Relaxed structures from a DFT study of Pb on Al's site in Al2O3 (R-3c)

They can include metastable forms and reference structures, such as a clean host or a free molecule. Learned potentials proposed many of the starting structures, and made any amorphous part.

A periodic cell (Al31O48Pb, charge +1), relaxed in r2SCAN:
80
Lattice="-4.7595 -8.2436 0 -9.5189 0 0 -4.7595 -2.7479 -8.6638" pbc="T T T"
Al -9.534 -8.17 -8.47
Al -7.193 -4.177 -8.469
Al -11.822 -4.145 -8.469
Al -14.275 -8.244 -8.424
O -13.399 -9.605 -7.572
O -8.485 -9.414 -7.617
O -11.159 -8.381 -7.571
O -15.892 -8.326 -7.572
O -13.537 -6.804 -7.573
O -8.778 -6.733 -7.597
O -10.958 -5.518 -7.596
O -6.196 -5.479 -7.572
O -13.423 -4.431 -7.615
O -8.813 -4.237 -7.596
O -11.193 -2.63 -7.571
O -6.642 -2.644 -7.617
Pb -4.76 -2.749 -6.917
Al -11.88 -6.873 -6.74
Al -7.143 -6.857 -6.74
Al -9.526 -2.762 -6.739
Al -9.516 -5.497 -6.261
Al -16.574 -9.556 -6.232
Al -11.992 -9.579 -6.231
Al -14.262 -5.599 -6.231
O -14.976 -9.729 -5.395
O -12.643 -8.111 -5.396
O -7.869 -8.126 -5.406
O -15.209 -6.898 -5.396
O -10.438 -6.872 -5.422
O -12.616 -5.612 -5.406
O -7.865 -5.609 -5.422
O -10.247 -4.013 -5.421
O -8.065 -2.756 -5.405
O -10.329 -9.701 -5.347
O -5.472 -4.102 -5.348
O -12.75 -2.692 -5.349
Al -9.519 -8.222 -4.56
Al -11.875 -4.133 -4.56
Al -7.156 -4.137 -4.56
Al -14.276 -8.245 -4.544
Al -11.898 -6.866 -4.085
Al -7.141 -6.875 -4.085
Al -9.511 -2.751 -4.085
Al -4.757 -2.749 -4.048
O -8.793 -6.978 -3.255
O -11.161 -5.382 -3.255
O -8.596 -4.131 -3.254
O -10.988 -8.235 -3.23
O -6.212 -8.246 -3.237
O -13.549 -6.984 -3.237
O -6.41 -5.402 -3.231
O -3.823 -4.116 -3.249
O -11.151 -2.853 -3.231
O -6.408 -2.874 -3.249
O -8.789 -1.259 -3.237
O -4.04 -1.255 -3.249
Al -9.517 -5.497 -2.414
Al -4.745 -5.495 -2.424
Al -7.141 -1.388 -2.424
Al -2.385 -1.365 -2.424
Al -14.276 -8.244 -1.922
Al -9.525 -8.241 -1.938
Al -11.889 -4.118 -1.939
Al -7.137 -4.131 -1.938
O -7.883 -8.362 -1.115
O -10.24 -6.758 -1.088
O -12.813 -5.48 -1.115
O -8.064 -5.493 -1.088
O -10.247 -4.242 -1.088
O -5.485 -4.232 -1.093
O -7.854 -2.651 -1.115
O -3.109 -2.64 -1.093
O -5.677 -1.378 -1.093
O -12.641 -8.353 -1.038
O -5.482 -6.776 -1.038
O -10.427 -1.363 -1.038
Al -7.182 -6.865 -0.272
Al -11.869 -6.836 -0.271
Al -9.5 -2.791 -0.27
Al -4.757 -2.749 -0.247

A periodic cell (Al31O48Pb, charge -1), relaxed in r2SCAN:
80
Lattice="-4.7595 -8.2436 0 -9.5189 0 0 -4.7595 -2.7479 -8.6638" pbc="T T T"
Al -14.274 -8.244 -8.426
Al -9.519 -8.161 -8.446
Al -11.823 -4.163 -8.446
Al -7.208 -4.167 -8.447
O -13.466 -9.565 -7.553
O -8.361 -9.198 -7.602
O -11.16 -8.38 -7.575
O -15.823 -8.283 -7.555
O -13.535 -6.882 -7.555
O -8.76 -6.694 -7.6
O -10.935 -5.554 -7.6
O -6.195 -5.479 -7.574
O -13.302 -4.651 -7.603
O -8.855 -4.241 -7.6
O -11.193 -2.629 -7.574
O -6.887 -2.645 -7.604
Pb -4.757 -2.744 -7.223
Al -11.897 -6.888 -6.74
Al -7.122 -6.865 -6.742
Al -9.528 -2.74 -6.741
Al -9.517 -5.496 -6.266
Al -16.631 -9.571 -6.229
Al -11.95 -9.62 -6.23
Al -14.249 -5.543 -6.229
O -15 -9.726 -5.381
O -12.633 -8.134 -5.38
O -7.852 -8.101 -5.375
O -15.196 -6.879 -5.381
O -10.43 -6.874 -5.418
O -12.604 -5.638 -5.375
O -7.866 -5.601 -5.418
O -10.254 -4.017 -5.419
O -8.094 -2.753 -5.375
O -10.352 -9.676 -5.304
O -5.479 -4.132 -5.304
O -12.716 -2.683 -5.303
Al -14.277 -8.245 -4.554
Al -9.524 -8.244 -4.571
Al -11.892 -4.117 -4.57
Al -7.134 -4.131 -4.571
Al -4.756 -2.749 -4.187
Al -11.896 -6.869 -4.085
Al -7.14 -6.873 -4.084
Al -9.513 -2.751 -4.084
O -8.802 -6.973 -3.257
O -11.152 -5.378 -3.257
O -8.596 -4.141 -3.258
O -3.819 -4.105 -3.255
O -6.399 -2.884 -3.255
O -4.053 -1.257 -3.254
O -11.003 -8.222 -3.202
O -6.211 -8.246 -3.226
O -13.55 -6.986 -3.227
O -6.416 -5.42 -3.203
O -11.131 -2.85 -3.203
O -8.79 -1.259 -3.226
Al -9.516 -5.498 -2.413
Al -4.731 -5.481 -2.425
Al -7.135 -1.407 -2.425
Al -2.405 -1.363 -2.425
Al -9.542 -8.243 -1.952
Al -11.882 -4.102 -1.953
Al -7.126 -4.146 -1.953
Al -14.277 -8.244 -1.908
O -7.904 -8.36 -1.155
O -12.801 -5.463 -1.156
O -7.846 -2.67 -1.156
O -10.249 -6.752 -1.093
O -8.063 -5.504 -1.095
O -10.238 -4.238 -1.095
O -5.478 -4.234 -1.091
O -3.112 -2.633 -1.091
O -5.682 -1.383 -1.091
O -12.64 -8.349 -1.023
O -5.487 -6.777 -1.024
O -10.425 -1.367 -1.025
Al -7.213 -6.886 -0.24
Al -11.872 -6.797 -0.239
Al -9.467 -2.81 -0.242
Al -4.758 -2.749 -0.244

A periodic cell (Al31O48Pb, atomic moments summing to 0.9 μB), relaxed in r2SCAN:
80
Lattice="-4.7595 -8.2436 0 -9.5189 0 0 -4.7595 -2.7479 -8.6638" pbc="T T T"
Al -9.527 -8.163 -8.46
Al -11.82 -4.154 -8.459
Al -7.201 -4.173 -8.46
Al -14.275 -8.245 -8.423
O -13.433 -9.586 -7.563
O -8.414 -9.295 -7.606
O -11.16 -8.38 -7.573
O -15.858 -8.304 -7.563
O -13.536 -6.844 -7.564
O -8.767 -6.714 -7.599
O -10.947 -5.536 -7.598
O -6.196 -5.479 -7.572
O -13.358 -4.552 -7.606
O -8.835 -4.238 -7.598
O -11.193 -2.63 -7.572
O -6.779 -2.642 -7.607
Pb -4.759 -2.746 -7.1
Al -11.889 -6.882 -6.739
Al -7.131 -6.86 -6.738
Al -9.529 -2.75 -6.738
Al -9.516 -5.497 -6.264
Al -16.603 -9.566 -6.226
Al -11.968 -9.6 -6.226
Al -14.256 -5.568 -6.226
O -14.989 -9.727 -5.386
O -12.638 -8.124 -5.387
O -7.858 -8.112 -5.389
O -15.201 -6.887 -5.387
O -10.434 -6.874 -5.42
O -12.609 -5.628 -5.389
O -7.865 -5.604 -5.42
O -10.251 -4.015 -5.42
O -8.082 -2.754 -5.389
O -10.339 -9.69 -5.327
O -5.476 -4.114 -5.328
O -12.735 -2.689 -5.328
Al -9.522 -8.236 -4.568
Al -11.885 -4.123 -4.567
Al -7.142 -4.133 -4.567
Al -14.277 -8.245 -4.546
Al -11.896 -6.866 -4.084
Al -7.141 -6.874 -4.084
Al -9.512 -2.752 -4.083
Al -4.757 -2.749 -4.132
O -8.799 -6.976 -3.256
O -11.156 -5.379 -3.256
O -8.595 -4.137 -3.255
O -3.82 -4.109 -3.255
O -6.402 -2.88 -3.255
O -4.048 -1.257 -3.255
O -10.998 -8.228 -3.214
O -6.212 -8.245 -3.229
O -13.549 -6.984 -3.229
O -6.412 -5.413 -3.215
O -11.14 -2.85 -3.215
O -8.789 -1.26 -3.229
Al -9.517 -5.498 -2.414
Al -4.736 -5.484 -2.426
Al -7.137 -1.401 -2.426
Al -2.399 -1.364 -2.426
Al -14.277 -8.245 -1.913
Al -9.534 -8.242 -1.947
Al -11.885 -4.109 -1.948
Al -7.131 -4.14 -1.947
O -7.895 -8.362 -1.137
O -10.244 -6.755 -1.091
O -12.807 -5.47 -1.138
O -8.064 -5.499 -1.091
O -10.242 -4.24 -1.091
O -5.481 -4.234 -1.093
O -7.849 -2.661 -1.138
O -3.11 -2.636 -1.093
O -5.679 -1.38 -1.092
O -12.644 -8.35 -1.022
O -5.483 -6.78 -1.023
O -10.424 -1.363 -1.023
Al -7.199 -6.875 -0.256
Al -11.868 -6.816 -0.255
Al -9.483 -2.802 -0.255
Al -4.757 -2.749 -0.246

A periodic cell (Al75O114Pb, charge +1), relaxed in r2SCAN:
190
Lattice="7.1392 9.6176 4.3319 11.8987 -1.3739 -4.3319 -4.7595 10.9915 -4.3319" pbc="T T T"
O 7.998 7.924 -7.62
O 5.243 9.72 -7.621
O 8.176 11.208 -7.621
Pb 7.14 9.617 -6.901
Al 7.149 6.763 -6.228
Al 4.662 11.036 -6.228
Al 9.606 11.053 -6.229
O 8.791 4.23 -5.41
O 6.206 5.459 -5.403
O 10.977 5.5 -5.42
O 8.798 6.75 -5.407
O 4.029 6.753 -5.416
O 1.656 8.352 -5.42
O 11.175 8.355 -5.416
O 3.827 9.613 -5.407
O 1.648 10.88 -5.41
O 11.207 10.889 -5.403
O 4.004 12.504 -5.402
O 8.793 12.487 -5.407
O 6.214 13.743 -5.416
O 10.978 13.741 -5.41
O 8.785 14.999 -5.42
O 6.422 8.262 -5.339
O 8.671 9.673 -5.339
O 6.324 10.916 -5.339
Al 7.143 4.105 -4.558
Al 11.904 4.15 -4.579
Al 0.023 8.224 -4.579
Al 2.364 12.37 -4.558
Al 11.911 12.376 -4.558
Al 9.491 16.477 -4.579
Al 4.736 8.228 -4.547
Al 9.543 8.23 -4.547
Al 7.139 12.393 -4.547
Al 11.874 1.462 -4.139
Al 4.756 5.484 -4.084
Al 9.516 5.491 -4.087
Al -2.291 9.595 -4.139
Al 2.377 9.622 -4.087
Al 11.91 9.62 -4.084
Al 4.752 13.748 -4.084
Al 9.524 13.739 -4.087
Al 11.834 17.795 -4.139
Al 7.139 9.617 -4.029
O 12.629 2.892 -3.258
O 10.441 4.121 -3.253
O 12.626 5.393 -3.255
O 0.738 6.977 -3.255
O -1.43 8.225 -3.259
O 0.729 9.506 -3.253
O 10.248 15.224 -3.253
O 8.054 16.481 -3.255
O 10.218 17.734 -3.258
O 8.014 0.026 -3.241
O 10.246 1.244 -3.237
O 7.868 2.858 -3.247
O 5.683 4.118 -3.243
O 3.107 5.385 -3.25
O 7.866 5.384 -3.247
O 5.48 6.969 -3.236
O 10.249 6.977 -3.247
O 3.298 8.244 -3.247
O 8.069 8.243 -3.232
O 12.82 8.242 -3.25
O 5.485 9.499 -3.232
O 10.262 9.504 -3.236
O -1.665 11.113 -3.237
O 3.11 11.105 -3.247
O 7.864 11.109 -3.232
O 12.63 11.105 -3.243
O 0.921 12.366 -3.247
O 5.676 12.378 -3.236
O 10.442 12.363 -3.247
O 3.105 13.628 -3.243
O 7.87 13.63 -3.247
O 12.629 13.628 -3.247
O -1.604 13.655 -3.24
O 5.49 15.225 -3.25
O 15.007 15.17 -3.241
O 12.837 16.494 -3.237
Al 4.756 2.754 -2.407
Al 9.518 2.759 -2.402
Al 14.28 2.768 -2.411
Al -2.363 6.857 -2.411
Al 2.38 6.871 -2.407
Al 7.136 6.865 -2.399
Al 11.896 6.869 -2.407
Al 0.011 10.986 -2.402
Al 4.757 10.995 -2.399
Al 9.524 10.991 -2.399
Al 14.274 10.985 -2.407
Al 2.387 15.113 -2.407
Al 7.141 15.111 -2.407
Al 11.889 15.106 -2.402
Al 9.5 19.227 -2.411
Al 4.766 0.002 -1.935
Al 2.386 4.135 -1.938
Al 7.137 4.124 -1.919
Al 11.893 4.128 -1.928
Al 0.008 8.244 -1.928
Al 4.76 8.242 -1.913
Al 9.52 8.245 -1.913
Al 14.263 8.241 -1.938
Al 2.382 12.365 -1.919
Al 7.138 12.365 -1.913
Al 11.898 12.362 -1.919
Al 16.652 12.37 -1.935
Al -0.001 16.479 -1.935
Al 4.769 16.475 -1.938
Al 9.515 16.479 -1.928
O 4.044 1.487 -1.086
O 1.46 2.77 -1.112
O 6.216 2.751 -1.078
O -0.733 4.026 -1.091
O 4.032 4.015 -1.086
O 8.789 4.016 -1.084
O 1.652 5.614 -1.089
O 6.41 5.609 -1.079
O 11.165 5.607 -1.088
O 15.917 5.595 -1.091
O 3.838 6.871 -1.081
O 8.597 6.872 -1.078
O 13.35 6.867 -1.089
O 1.653 8.136 -1.088
O 6.411 8.133 -1.076
O 11.168 8.131 -1.081
O 15.908 8.123 -1.112
O 4.033 9.727 -1.079
O 8.789 9.729 -1.076
O 13.544 9.727 -1.086
O 1.463 10.989 -1.084
O 6.218 10.99 -1.076
O 10.975 10.99 -1.079
O 15.727 11.001 -1.087
O 4.032 12.253 -1.079
O 8.788 12.252 -1.078
O 13.547 12.251 -1.078
O 1.655 13.85 -1.078
O 6.412 13.849 -1.081
O 11.165 13.847 -1.084
O 3.841 15.109 -1.086
O 8.599 15.109 -1.088
O 1.646 16.363 -1.086
O 6.416 16.371 -1.089
O 4.049 17.959 -1.112
O 6.233 19.23 -1.091
Al 2.415 1.413 -0.272
Al 16.606 9.628 -0.272
Al 2.396 17.811 -0.272
Al 4.759 5.499 -0.244
Al 9.518 5.497 -0.245
Al 2.382 9.617 -0.245
Al 7.139 9.617 -0.241
Al 11.896 9.615 -0.244
Al 4.763 13.738 -0.244
Al 9.518 13.737 -0.245
Al 4.782 2.765 0.241
Al 2.379 6.872 0.234
Al 7.142 6.867 0.243
Al 11.896 6.867 0.234
Al 4.756 10.989 0.242
Al 9.519 10.994 0.243
Al 14.251 11.002 0.24
Al 2.383 15.084 0.24
Al 7.142 15.112 0.234
O 5.499 4.244 1.083
O 3.304 5.503 1.08
O 8.063 5.494 1.082
O 5.493 6.764 1.091
O 10.252 6.755 1.072
O 3.104 8.352 1.072
O 7.866 8.357 1.092
O 12.619 8.353 1.079
O 5.684 9.618 1.092
O 10.433 9.618 1.091
O 3.106 10.879 1.082
O 7.867 10.876 1.092
O 12.612 10.883 1.083
O 5.491 12.469 1.091
O 10.248 12.478 1.082
O 3.306 13.724 1.083
O 8.062 13.744 1.072
O 5.494 14.995 1.079
Al 4.749 8.248 1.907
Al 9.52 8.232 1.907
Al 7.149 12.371 1.907
Al 7.139 9.617 2.4
O 6.227 8.25 3.291
O 8.779 9.511 3.291
O 6.411 11.09 3.291

A periodic cell (Al75O114Pb, charge -1), relaxed in r2SCAN:
190
Lattice="7.1392 9.6176 4.3319 11.8987 -1.3739 -4.3319 -4.7595 10.9915 -4.3319" pbc="T T T"
O 8.115 7.693 -7.606
O 4.985 9.733 -7.606
O 8.316 11.424 -7.605
Pb 7.137 9.622 -7.21
Al 7.157 6.823 -6.222
Al 4.711 10.998 -6.223
Al 9.547 11.029 -6.222
O 8.8 4.212 -5.398
O 6.207 5.469 -5.406
O 10.985 5.493 -5.423
O 8.811 6.725 -5.383
O 4.022 6.753 -5.415
O 1.644 8.348 -5.423
O 11.178 8.35 -5.415
O 3.798 9.615 -5.383
O 1.626 10.88 -5.398
O 11.196 10.884 -5.406
O 4.012 12.498 -5.406
O 8.807 12.511 -5.382
O 6.216 13.749 -5.414
O 10.989 13.759 -5.398
O 8.787 15.01 -5.423
O 6.413 8.239 -5.302
O 8.696 9.676 -5.301
O 6.307 10.936 -5.3
Al 7.145 4.121 -4.568
Al 11.907 4.156 -4.576
Al 0.025 8.218 -4.576
Al 4.759 8.233 -4.557
Al 9.528 8.248 -4.556
Al 2.376 12.359 -4.569
Al 7.129 12.37 -4.557
Al 11.895 12.37 -4.569
Al 9.484 16.477 -4.576
Al 7.138 9.617 -4.169
Al 11.894 1.469 -4.112
Al 4.761 5.493 -4.089
Al 9.518 5.496 -4.09
Al -2.295 9.572 -4.113
Al 2.38 9.617 -4.09
Al 11.899 9.62 -4.089
Al 4.756 13.738 -4.089
Al 9.517 13.738 -4.09
Al 11.817 17.81 -4.113
O 12.633 2.94 -3.264
O 3.11 5.386 -3.255
O 12.626 5.415 -3.259
O 0.755 6.966 -3.259
O -1.391 8.197 -3.264
O 12.817 8.244 -3.255
O 5.489 15.222 -3.255
O 8.034 16.471 -3.259
O 10.174 17.714 -3.264
O 7.922 0.102 -3.215
O 10.242 1.256 -3.244
O 7.861 2.877 -3.249
O 5.68 4.12 -3.246
O 10.436 4.128 -3.249
O 7.864 5.391 -3.244
O 5.467 6.956 -3.21
O 10.251 6.978 -3.244
O 3.298 8.241 -3.244
O 8.072 8.25 -3.231
O 0.736 9.506 -3.249
O 5.488 9.492 -3.231
O 10.279 9.501 -3.21
O -1.655 11.11 -3.243
O 3.116 11.102 -3.244
O 7.856 11.109 -3.231
O 12.628 11.103 -3.246
O 0.941 12.361 -3.249
O 5.669 12.396 -3.21
O 10.436 12.359 -3.243
O 3.107 13.628 -3.247
O 7.867 13.631 -3.244
O 12.614 13.612 -3.25
O -1.493 13.697 -3.216
O 14.988 15.052 -3.216
O 10.244 15.218 -3.249
O 12.828 16.486 -3.243
Al 9.515 2.749 -2.405
Al 14.291 2.747 -2.418
Al 4.75 2.76 -2.406
Al -2.387 6.857 -2.417
Al 2.389 6.873 -2.409
Al 7.138 6.883 -2.41
Al 11.89 6.876 -2.409
Al 0.002 10.993 -2.405
Al 4.772 10.985 -2.41
Al 9.507 10.983 -2.41
Al 14.271 10.977 -2.406
Al 2.395 15.114 -2.406
Al 7.137 15.102 -2.409
Al 11.899 15.11 -2.405
Al 9.511 19.246 -2.418
Al 4.755 0.006 -1.928
Al 2.393 4.146 -1.948
Al 7.141 4.133 -1.927
Al 11.898 4.13 -1.933
Al 0.007 8.239 -1.933
Al 4.767 8.246 -1.924
Al 9.512 8.249 -1.925
Al 14.25 8.243 -1.949
Al 2.389 12.357 -1.927
Al 7.137 12.357 -1.924
Al 11.887 12.361 -1.927
Al 16.654 12.358 -1.928
Al 0.007 16.487 -1.928
Al 4.773 16.462 -1.948
Al 9.511 16.483 -1.933
O 1.474 2.788 -1.152
O 15.885 8.126 -1.152
O 4.056 17.937 -1.152
O 4.044 1.5 -1.087
O 6.226 2.753 -1.083
O -0.727 4.027 -1.086
O 4.045 4.029 -1.098
O 8.789 4.016 -1.085
O 1.659 5.62 -1.092
O 6.415 5.613 -1.076
O 11.165 5.607 -1.093
O 15.913 5.601 -1.086
O 3.839 6.875 -1.078
O 8.597 6.874 -1.077
O 13.34 6.87 -1.092
O 1.653 8.135 -1.093
O 6.412 8.132 -1.068
O 11.163 8.13 -1.078
O 4.034 9.726 -1.077
O 8.788 9.73 -1.068
O 13.525 9.732 -1.098
O 1.463 10.988 -1.085
O 6.216 10.989 -1.068
O 10.968 10.992 -1.076
O 15.715 10.996 -1.087
O 4.033 12.246 -1.076
O 8.785 12.252 -1.077
O 13.539 12.259 -1.082
O 1.651 13.839 -1.083
O 6.414 13.845 -1.078
O 11.164 13.847 -1.086
O 3.846 15.09 -1.098
O 8.599 15.109 -1.093
O 1.655 16.355 -1.087
O 6.417 16.361 -1.092
O 6.23 19.224 -1.086
Al 9.519 5.498 -0.251
Al 2.381 9.615 -0.251
Al 9.516 13.739 -0.251
Al 2.424 1.455 -0.239
Al 4.764 5.507 -0.242
Al 7.139 9.617 -0.234
Al 11.886 9.615 -0.242
Al 16.564 9.616 -0.239
Al 4.767 13.729 -0.242
Al 2.427 17.779 -0.24
Al 4.82 2.774 0.242
Al 2.38 6.872 0.234
Al 7.142 6.869 0.243
Al 11.895 6.868 0.234
Al 4.757 10.988 0.243
Al 9.516 10.994 0.243
Al 14.225 11.03 0.242
Al 2.372 15.047 0.242
Al 7.141 15.11 0.234
O 5.522 4.261 1.076
O 3.312 5.508 1.082
O 8.067 5.489 1.071
O 5.494 6.774 1.097
O 10.256 6.752 1.064
O 3.099 8.35 1.064
O 7.864 8.357 1.096
O 12.611 8.357 1.082
O 5.685 9.619 1.096
O 10.423 9.614 1.097
O 3.099 10.877 1.07
O 7.867 10.875 1.096
O 12.585 10.895 1.076
O 5.499 12.463 1.097
O 10.25 12.485 1.07
O 3.309 13.695 1.077
O 8.061 13.749 1.064
O 5.493 14.985 1.082
Al 9.516 8.221 1.918
Al 4.741 8.257 1.919
Al 7.159 12.374 1.918
Al 7.139 9.617 2.422
O 6.228 8.243 3.303
O 8.784 9.514 3.303
O 6.404 11.093 3.302

A periodic cell (Al75O114Pb, atomic moments summing to 0.9 μB), relaxed in r2SCAN:
190
Lattice="7.1392 9.6176 4.3319 11.8987 -1.3739 -4.3319 -4.7595 10.9915 -4.3319" pbc="T T T"
O 8.062 7.795 -7.608
O 5.1 9.728 -7.608
O 8.255 11.327 -7.608
Pb 7.138 9.618 -7.078
Al 7.152 6.794 -6.219
Al 4.688 11.017 -6.219
Al 9.576 11.04 -6.219
O 8.796 4.219 -5.401
O 6.208 5.464 -5.401
O 10.982 5.496 -5.419
O 8.806 6.736 -5.392
O 4.026 6.753 -5.413
O 1.648 8.349 -5.419
O 11.176 8.353 -5.413
O 3.81 9.614 -5.392
O 1.635 10.88 -5.401
O 11.201 10.887 -5.401
O 4.007 12.5 -5.401
O 8.8 12.502 -5.392
O 6.214 13.745 -5.413
O 10.985 13.752 -5.401
O 8.786 15.006 -5.419
O 6.418 8.253 -5.318
O 8.681 9.674 -5.319
O 6.318 10.924 -5.318
Al 7.144 4.112 -4.56
Al 11.906 4.155 -4.574
Al 0.024 8.219 -4.574
Al 4.751 8.231 -4.55
Al 9.534 8.242 -4.55
Al 2.369 12.365 -4.56
Al 7.132 12.379 -4.55
Al 11.903 12.374 -4.56
Al 9.485 16.477 -4.574
Al 11.882 1.469 -4.124
Al 4.76 5.489 -4.083
Al 9.516 5.495 -4.086
Al -2.29 9.583 -4.124
Al 2.38 9.619 -4.086
Al 7.139 9.617 -4.109
Al 11.903 9.621 -4.083
Al 4.753 13.741 -4.083
Al 9.52 13.737 -4.086
Al 11.823 17.799 -4.124
O 12.633 2.915 -3.259
O 12.626 5.405 -3.254
O 0.747 6.971 -3.255
O -1.412 8.21 -3.259
O 8.043 16.475 -3.254
O 10.196 17.726 -3.259
O 7.966 0.062 -3.224
O 10.244 1.251 -3.237
O 7.864 2.866 -3.244
O 5.682 4.119 -3.241
O 10.439 4.124 -3.249
O 3.11 5.386 -3.25
O 7.865 5.387 -3.242
O 5.474 6.963 -3.219
O 10.249 6.978 -3.243
O 3.299 8.243 -3.243
O 8.07 8.247 -3.23
O 12.818 8.243 -3.25
O 0.732 9.506 -3.249
O 5.487 9.496 -3.23
O 10.27 9.503 -3.219
O -1.659 11.111 -3.237
O 3.112 11.103 -3.242
O 7.86 11.108 -3.23
O 12.629 11.104 -3.241
O 0.93 12.365 -3.244
O 5.672 12.386 -3.219
O 10.439 12.361 -3.242
O 3.105 13.628 -3.241
O 7.869 13.63 -3.243
O 12.622 13.62 -3.244
O -1.55 13.678 -3.224
O 15 15.111 -3.224
O 5.489 15.222 -3.25
O 10.246 15.221 -3.249
O 12.832 16.49 -3.237
Al 4.754 2.757 -2.402
Al 9.516 2.754 -2.4
Al 14.287 2.762 -2.409
Al -2.372 6.854 -2.409
Al 2.386 6.873 -2.406
Al 7.138 6.875 -2.402
Al 11.892 6.873 -2.406
Al 0.007 10.99 -2.4
Al 4.765 10.989 -2.402
Al 9.514 10.987 -2.402
Al 14.273 10.982 -2.402
Al 2.39 15.113 -2.402
Al 7.138 15.105 -2.406
Al 11.894 15.107 -2.4
Al 9.501 19.235 -2.409
Al 4.758 0.005 -1.928
Al 2.391 4.143 -1.941
Al 7.139 4.129 -1.919
Al 11.895 4.128 -1.929
Al 0.007 8.242 -1.929
Al 4.764 8.244 -1.917
Al 9.515 8.247 -1.917
Al 14.254 8.243 -1.941
Al 2.386 12.361 -1.919
Al 7.137 12.36 -1.917
Al 11.892 12.361 -1.919
Al 16.653 12.362 -1.928
Al 0.004 16.484 -1.928
Al 4.772 16.466 -1.941
Al 9.514 16.481 -1.929
O 4.043 1.494 -1.083
O 1.468 2.781 -1.13
O 6.22 2.752 -1.077
O -0.729 4.026 -1.085
O 4.038 4.022 -1.088
O 8.789 4.016 -1.081
O 1.656 5.618 -1.087
O 6.412 5.611 -1.073
O 11.165 5.606 -1.089
O 15.915 5.599 -1.085
O 3.839 6.874 -1.076
O 8.596 6.873 -1.074
O 13.344 6.868 -1.087
O 1.652 8.136 -1.089
O 6.411 8.132 -1.067
O 11.164 8.131 -1.076
O 15.894 8.124 -1.13
O 4.034 9.727 -1.074
O 8.788 9.729 -1.067
O 13.534 9.729 -1.088
O 1.463 10.989 -1.081
O 6.217 10.989 -1.068
O 10.971 10.991 -1.073
O 15.721 10.997 -1.083
O 4.033 12.249 -1.073
O 8.786 12.252 -1.074
O 13.543 12.254 -1.076
O 1.653 13.845 -1.077
O 6.413 13.847 -1.076
O 11.165 13.847 -1.081
O 3.844 15.099 -1.088
O 8.599 15.109 -1.089
O 1.652 16.36 -1.083
O 6.417 16.365 -1.087
O 4.054 17.947 -1.13
O 6.231 19.227 -1.085
Al 2.42 1.435 -0.253
Al 16.584 9.622 -0.253
Al 2.412 17.794 -0.253
Al 4.761 5.504 -0.24
Al 9.519 5.497 -0.245
Al 2.381 9.616 -0.246
Al 7.139 9.617 -0.234
Al 11.889 9.615 -0.24
Al 4.766 13.732 -0.24
Al 9.517 13.738 -0.246
Al 4.8 2.77 0.246
Al 2.38 6.873 0.236
Al 7.142 6.868 0.246
Al 11.894 6.867 0.236
Al 4.757 10.989 0.246
Al 9.518 10.994 0.246
Al 14.238 11.015 0.246
Al 2.379 15.066 0.246
Al 7.142 15.11 0.236
O 5.509 4.253 1.084
O 3.309 5.508 1.084
O 8.065 5.491 1.079
O 5.494 6.772 1.099
O 10.254 6.752 1.071
O 3.1 8.352 1.071
O 7.864 8.357 1.1
O 12.612 8.355 1.084
O 5.685 9.619 1.1
O 10.425 9.615 1.099
O 3.102 10.879 1.079
O 7.867 10.875 1.1
O 12.599 10.888 1.084
O 5.497 12.464 1.099
O 10.249 12.482 1.079
O 3.308 13.71 1.084
O 8.062 13.748 1.071
O 5.494 14.988 1.084
Al 9.517 8.222 1.914
Al 4.742 8.254 1.914
Al 7.157 12.374 1.914
Al 7.139 9.617 2.416
O 6.229 8.249 3.308
O 8.778 9.513 3.308
O 6.409 11.089 3.308

A periodic cell (Al31O48Pb, charge +1), relaxed in HSE06:
80
Lattice="-4.7595 -8.2436 0 -9.5189 0 0 -4.7595 -2.7479 -8.6638" pbc="T T T"
Al -9.539 -8.17 -8.471
Al -7.191 -4.18 -8.471
Al -11.821 -4.141 -8.471
Al -14.276 -8.245 -8.424
O -13.395 -9.606 -7.573
O -8.488 -9.416 -7.62
O -11.164 -8.38 -7.571
O -15.895 -8.327 -7.572
O -13.538 -6.801 -7.573
O -8.78 -6.734 -7.596
O -10.957 -5.515 -7.596
O -6.194 -5.482 -7.572
O -13.424 -4.427 -7.618
O -8.812 -4.239 -7.596
O -11.191 -2.626 -7.572
O -6.637 -2.646 -7.619
Pb -4.758 -2.748 -6.902
Al -11.879 -6.872 -6.741
Al -7.144 -6.856 -6.741
Al -9.526 -2.763 -6.741
Al -9.517 -5.497 -6.259
Al -16.572 -9.557 -6.231
Al -11.993 -9.578 -6.231
Al -14.264 -5.601 -6.231
O -14.974 -9.729 -5.396
O -12.644 -8.11 -5.396
O -7.867 -8.126 -5.407
O -15.211 -6.899 -5.396
O -10.44 -6.871 -5.42
O -12.616 -5.614 -5.407
O -7.865 -5.611 -5.42
O -10.245 -4.012 -5.421
O -8.066 -2.755 -5.407
O -10.327 -9.703 -5.348
O -5.47 -4.099 -5.349
O -12.753 -2.693 -5.348
Al -9.519 -8.222 -4.561
Al -11.875 -4.133 -4.561
Al -7.155 -4.137 -4.561
Al -14.276 -8.245 -4.542
Al -11.898 -6.866 -4.084
Al -7.14 -6.874 -4.084
Al -9.512 -2.75 -4.084
Al -4.757 -2.749 -4.042
O -8.793 -6.979 -3.255
O -11.162 -5.38 -3.255
O -8.594 -4.13 -3.255
O -10.985 -8.235 -3.232
O -6.211 -8.245 -3.236
O -13.549 -6.984 -3.235
O -6.411 -5.399 -3.232
O -3.823 -4.118 -3.249
O -11.153 -2.855 -3.231
O -6.409 -2.873 -3.249
O -8.789 -1.259 -3.236
O -4.039 -1.254 -3.249
Al -9.517 -5.497 -2.415
Al -4.746 -5.496 -2.423
Al -7.142 -1.386 -2.423
Al -2.383 -1.366 -2.423
Al -14.276 -8.245 -1.919
Al -9.524 -8.241 -1.937
Al -11.889 -4.119 -1.937
Al -7.137 -4.132 -1.937
O -7.882 -8.364 -1.113
O -10.239 -6.757 -1.09
O -12.816 -5.48 -1.113
O -8.066 -5.493 -1.089
O -10.245 -4.244 -1.089
O -5.485 -4.232 -1.095
O -7.853 -2.65 -1.114
O -3.111 -2.64 -1.095
O -5.676 -1.378 -1.095
O -12.638 -8.353 -1.041
O -5.484 -6.774 -1.042
O -10.429 -1.367 -1.041
Al -7.18 -6.864 -0.273
Al -11.868 -6.837 -0.273
Al -9.501 -2.791 -0.272
Al -4.757 -2.75 -0.247
